Crystal record: NbRhGe (F-43m)

This crystal was built from NbRhSn (F-43m) by replacing Sn by Ge.

r2SCAN: meta-GGA DFT (VASP), gave the structure
HSE06: hybrid DFT (VASP), at the r2SCAN geometry

Computing times, on virtual CPUs of a shared Intel Xeon server
Method | k-points | One run
r2SCAN (VASP) | 9×9×9 | not given
MS2 (GPAW) | 9×9×9 | 52 s on 2 CPUs
LMBJ (VASP) | 9×9×9 | not given
revM06 (VASP) | 5×5×5 | not given
HSE06 (VASP) | 5×5×5 | not given
RPA@r2SCAN (VASP) | n/a | not given
One run is the wall time to compute the 3-atom cell from scratch, at fixed geometry with those k-points, plus any analysis of its bands, orbitals and charges, which differs between methods. The RPA's time for a cell covers about twenty starts of its program, on the primitive cell and several k-meshes, which count as one run.

A mobility here is the drift mobility that phonons alone allow, with no impurities, defects or alloy disorder; a Hall mobility can be 0.6 to 2 times that. It is from the Boltzmann equation at the r2SCAN geometry, with bands fitted to a separate HSE06 run and spin–orbit coupling added. The phonons and couplings are PBEsol's, as the program for them takes no meta-GGA. The phonons are adjusted to match the speeds of sound and zone-centre vibrations of r2SCAN (VASP), and PBEsol's permittivity is lowered by a rule tuned to measured ones. In tests with r2SCAN the mobility was 0.7 to 1.2 times the highest measured one for the purest crystals (Si, Ge, GaAs and InP). Across 33 crystals this ratio was typically 1.3, as it was with PBEsol, and between 0.8 and 5 in four cases out of five. A change of under about 10% can be numerical. For holes, two kinds of valley lie so close in energy that HSE06's usual error could change the mobility greatly.

The crystal is cubic, F-43m (No. 216), with a = 5.941 Å. Its sites are Nb 4a (0, 0, 0); Rh 4c (1/4, 1/4, 1/4); Ge 4b (0, 0, 1/2).

Method | Band gap (eV) | Formation energy (eV/atom) | Volume per atom (Å³) | Electron mobility at 300 K (mean over directions), in cm²/(V s)
r2SCAN | 0.89 | −0.667 | 17.47 | 921
HSE06 | 1.36 | n/a | n/a | n/a

In r2SCAN the gap is indirect; the valence edge is mainly Rh d and Ge p; the conduction edge is mainly Nb d. revM06 typically makes a semiconductor's gap 1.3 eV too wide. The hybrid revM06 in the program VASP disagrees on the band gap, giving 2.91 eV. The machine-learned potential SevenNet-l3i5+D3(BJ) disagrees on the formation energy, giving −0.497 eV/atom.

At 0 K, r2SCAN finds no imaginary vibration at the zone centre. The RPA's numerical error is about 5 meV per atom in a crystal with a clear gap and 15 in one without, or at times three times that, so it doesn't resolve smaller differences. In RPA@r2SCAN (VASP), at the r2SCAN geometry, this crystal's formation energy from the elements is −0.596 eV/atom.